Relaxed structures: InGaAlP3

In InGaAlP3, every In atom was replaced by B or Tl. Each began in the structure of InGaAlP3, and the atoms and the lattice relaxed within its symmetry.

InGaAlP3 (P3m1), relaxed in vdW-DF-cx (VASP):
{"group": "P3m1", "cell": {"a": 3.96, "c": 9.753}, "sites": [["Al", "1b", "1/3", "2/3", 0.6738], ["Ga", "1a", 0, 0, 0.993], ["In", "1c", "2/3", "1/3", 0.3309], ["P", "1a", 0, 0, 0.7499], ["P", "1b", "1/3", "2/3", 0.4323], ["P", "1c", "2/3", "1/3", 0.0701]]}

InGaAlP3 (P3m1), relaxed in SCAN+rVV10 (VASP):
{"group": "P3m1", "cell": {"a": 3.945, "c": 9.725}, "sites": [["Al", "1b", "1/3", "2/3", 0.6736], ["Ga", "1a", 0, 0, 0.9929], ["In", "1c", "2/3", "1/3", 0.3309], ["P", "1a", 0, 0, 0.7497], ["P", "1b", "1/3", "2/3", 0.4323], ["P", "1c", "2/3", "1/3", 0.0705]]}

BGaAlP3 (P3m1), relaxed in r2SCAN (VASP):
{"group": "P3m1", "cell": {"a": 3.655, "c": 9.06}, "sites": [["Al", "1b", "1/3", "2/3", 0.6552], ["B", "1c", "2/3", "1/3", 0.3256], ["Ga", "1a", 0, 0, 0.0119], ["P", "1a", 0, 0, 0.7542], ["P", "1b", "1/3", "2/3", 0.3936], ["P", "1c", "2/3", "1/3", 0.1095]]}

BGaAlP3 (P3m1), relaxed in PBEsol (Quantum ESPRESSO):
{"group": "P3m1", "cell": {"a": 3.637, "c": 9.059}, "sites": [["Al", "1b", "1/3", "2/3", 0.6539], ["B", "1c", "2/3", "1/3", 0.3263], ["Ga", "1a", 0, 0, 0.0119], ["P", "1a", 0, 0, 0.755], ["P", "1b", "1/3", "2/3", 0.3923], ["P", "1c", "2/3", "1/3", 0.1106]]}

BGaAlP3 (P3m1), relaxed in vdW-DF-cx (VASP):
{"group": "P3m1", "cell": {"a": 3.651, "c": 9.079}, "sites": [["Al", "1b", "1/3", "2/3", 0.6544], ["B", "1c", "2/3", "1/3", 0.3261], ["Ga", "1a", 0, 0, 0.0119], ["P", "1a", 0, 0, 0.755], ["P", "1b", "1/3", "2/3", 0.3927], ["P", "1c", "2/3", "1/3", 0.1099]]}

BGaAlP3 (P3m1), relaxed in r2SCAN+D3(BJ) (GPAW):
{"group": "P3m1", "cell": {"a": 3.652, "c": 9.062}, "sites": [["Al", "1b", "1/3", "2/3", 0.6547], ["B", "1c", "2/3", "1/3", 0.3263], ["Ga", "1a", 0, 0, 0.0114], ["P", "1a", 0, 0, 0.7532], ["P", "1b", "1/3", "2/3", 0.3938], ["P", "1c", "2/3", "1/3", 0.1106]]}

BGaAlP3 (P3m1), relaxed in SCAN+rVV10 (VASP):
{"group": "P3m1", "cell": {"a": 3.644, "c": 9.045}, "sites": [["Al", "1b", "1/3", "2/3", 0.6551], ["B", "1c", "2/3", "1/3", 0.3254], ["Ga", "1a", 0, 0, 0.012], ["P", "1a", 0, 0, 0.7547], ["P", "1b", "1/3", "2/3", 0.3933], ["P", "1c", "2/3", "1/3", 0.1095]]}

TlGaAlP3 (P3m1), relaxed in PBEsol (Quantum ESPRESSO):
{"group": "P3m1", "cell": {"a": 3.975, "c": 9.796}, "sites": [["Al", "1b", "1/3", "2/3", 0.6755], ["Ga", "1a", 0, 0, 0.9918], ["P", "1a", 0, 0, 0.75], ["P", "1b", "1/3", "2/3", 0.4362], ["P", "1c", "2/3", "1/3", 0.0669], ["Tl", "1c", "2/3", "1/3", 0.3296]]}

TlGaAlP3 (P3m1), relaxed in vdW-DF-cx (VASP):
{"group": "P3m1", "cell": {"a": 3.983, "c": 9.838}, "sites": [["Al", "1b", "1/3", "2/3", 0.6758], ["Ga", "1a", 0, 0, 0.9916], ["P", "1a", 0, 0, 0.7501], ["P", "1b", "1/3", "2/3", 0.4369], ["P", "1c", "2/3", "1/3", 0.0665], ["Tl", "1c", "2/3", "1/3", 0.3291]]}

TlGaAlP3 (P3m1), relaxed in r2SCAN+D3(BJ) (GPAW):
{"group": "P3m1", "cell": {"a": 3.974, "c": 9.802}, "sites": [["Al", "1b", "1/3", "2/3", 0.6752], ["Ga", "1a", 0, 0, 0.9915], ["P", "1a", 0, 0, 0.7493], ["P", "1b", "1/3", "2/3", 0.4365], ["P", "1c", "2/3", "1/3", 0.0676], ["Tl", "1c", "2/3", "1/3", 0.3299]]}

TlGaAlP3 (P3m1), relaxed in SCAN+rVV10 (VASP):
{"group": "P3m1", "cell": {"a": 3.968, "c": 9.782}, "sites": [["Al", "1b", "1/3", "2/3", 0.6752], ["Ga", "1a", 0, 0, 0.9918], ["P", "1a", 0, 0, 0.75], ["P", "1b", "1/3", "2/3", 0.4357], ["P", "1c", "2/3", "1/3", 0.0675], ["Tl", "1c", "2/3", "1/3", 0.3297]]}

TlGaAlP3 (P3m1), held on the lattice of InGaAlP3, relaxed in r2SCAN (VASP):
{"group": "P3m1", "cell": {"a": 3.961, "c": 9.751}, "sites": [["Al", "1b", "1/3", "2/3", 0.6757], ["Ga", "1a", 0, 0, 0.9915], ["P", "1a", 0, 0, 0.7498], ["P", "1b", "1/3", "2/3", 0.4369], ["P", "1c", "2/3", "1/3", 0.0665], ["Tl", "1c", "2/3", "1/3", 0.3295]]}

TlGaAlP3 (P3m1), held on the lattice of InGaAlP3, relaxed in PBEsol (Quantum ESPRESSO):
{"group": "P3m1", "cell": {"a": 3.95, "c": 9.718}, "sites": [["Al", "1b", "1/3", "2/3", 0.6759], ["Ga", "1a", 0, 0, 0.9921], ["P", "1a", 0, 0, 0.7499], ["P", "1b", "1/3", "2/3", 0.4363], ["P", "1c", "2/3", "1/3", 0.0666], ["Tl", "1c", "2/3", "1/3", 0.3292]]}

TlGaAlP3 (P3m1), held on the lattice of InGaAlP3, relaxed in vdW-DF-cx (VASP):
{"group": "P3m1", "cell": {"a": 3.96, "c": 9.753}, "sites": [["Al", "1b", "1/3", "2/3", 0.6762], ["Ga", "1a", 0, 0, 0.9919], ["P", "1a", 0, 0, 0.75], ["P", "1b", "1/3", "2/3", 0.4369], ["P", "1c", "2/3", "1/3", 0.0662], ["Tl", "1c", "2/3", "1/3", 0.3289]]}

TlGaAlP3 (P3m1), held on the lattice of InGaAlP3, relaxed in r2SCAN+D3(BJ) (GPAW):
{"group": "P3m1", "cell": {"a": 3.952, "c": 9.726}, "sites": [["Al", "1b", "1/3", "2/3", 0.6756], ["Ga", "1a", 0, 0, 0.9918], ["P", "1a", 0, 0, 0.7491], ["P", "1b", "1/3", "2/3", 0.4365], ["P", "1c", "2/3", "1/3", 0.0674], ["Tl", "1c", "2/3", "1/3", 0.3297]]}

TlGaAlP3 (P3m1), held on the lattice of InGaAlP3, relaxed in SCAN+rVV10 (VASP):
{"group": "P3m1", "cell": {"a": 3.945, "c": 9.725}, "sites": [["Al", "1b", "1/3", "2/3", 0.6749], ["Ga", "1a", 0, 0, 0.9924], ["P", "1a", 0, 0, 0.7497], ["P", "1b", "1/3", "2/3", 0.4355], ["P", "1c", "2/3", "1/3", 0.068], ["Tl", "1c", "2/3", "1/3", 0.3296]]}
